Orthorhombic Mn3Al3SiGe2 from first principles

Mn3Al3SiGe2 was built from MnAlSi (I4mm) by replacing 66.7% of the Si by Ge in an ordered pattern, then rearranging the Ge and Si atoms into a pattern of space group Amm2.

Method
The geometry is from HSE06 (VASP, 500 eV cutoff) under symmetry constraints. Values from r2SCAN (VASP) follow a separate relaxation.

Computing times, on virtual CPUs of a shared Intel Xeon server
Method | k-points | One run
HSE06 (VASP) | 3×3×1 | not given
r2SCAN (VASP) | 5×5×2 | not given
MS2 (VASP) | 5×5×2 | not given
MGGAC (VASP) | 5×5×2 | not given
PBEsol0 (VASP) | 3×3×1 | not given
PBEsol+DMFT (w2dynamics) | 10×10×4 | 16 min on 16 CPUs
One run is the wall time to compute the 18-atom cell from scratch, at fixed geometry with those k-points, plus any analysis of its bands, orbitals and charges, which differs between methods. Semilocal runs correct the energies, forces and stresses of HSE06 (VASP) for a coarse k-mesh, and a single run's time leaves them out. DMFT's k-points and times are for primitive cells, which can have fewer atoms, and one run covers its bands and all the iterations of its loop.

The properties listed below are for a state with no moment on Mn. The formation energy's elemental references include antiferromagnetic fcc Mn. The HSE06 k-mesh is coarse, which can put its gap about 0.1 eV off.

Properties
Property | HSE06 | r2SCAN
Band gap (eV) | 1.90 | 0.75
Formation energy (eV/atom) | 0.253 | −0.132
Volume per atom (Å³) | 12.32 | 12.45

In HSE06 the gap is indirect. The hybrid PBEsol0 in the program VASP disagrees on the band gap, giving 2.73 eV. PBEsol in the program Quantum ESPRESSO disagrees on the formation energy, giving −0.318 eV/atom. Dynamical mean-field theory (PBEsol+DMFT in w2dynamics; U = 6 eV and J = 0.76 eV on Mn d) describes the paramagnet at 600 K. Such results depend on U and J, and a gap is typically 0.6 eV off. The paramagnet is an insulator, whose states are 87% Mn d just below the gap and 86% just above. It has a gap of about 0.3 eV and no large unscreened d moment.

Stability
At 0 K, the machine-learned potential MACE-MPA-0 finds no imaginary vibration in a supercell of 72 atoms. In HSE06 another ordering, of space group Aem2, lies 2 meV/atom lower.

Structure
The crystal is orthorhombic (Amm2). Its primitive cell in POSCAR format:
Mn3Al3SiGe2
1.0
-3.0467 -3.0467 0
1.5234 1.5234 3.9801
-9.1407 9.1407 0
Al Ge Si Mn
6 4 2 6
Direct
0.3284 0.6568 0.999
0.8289 0.6579 0.5038
0.3313 0.6626 0.3333
0.8277 0.6554 0.8333
0.8289 0.6579 0.1629
0.3284 0.6568 0.6677
0.6461 0.2922 0.3333
0.1441 0.2882 0.8333
0.1445 0.2889 0.1656
0.1445 0.2889 0.5011
0.6379 0.2757 0.6678
0.6379 0.2757 0.9989
0.995 0.99 0.9989
0.495 0.99 0.5026
0.9927 0.9854 0.3333
0.4964 0.9929 0.8333
0.495 0.99 0.1641
0.995 0.99 0.6678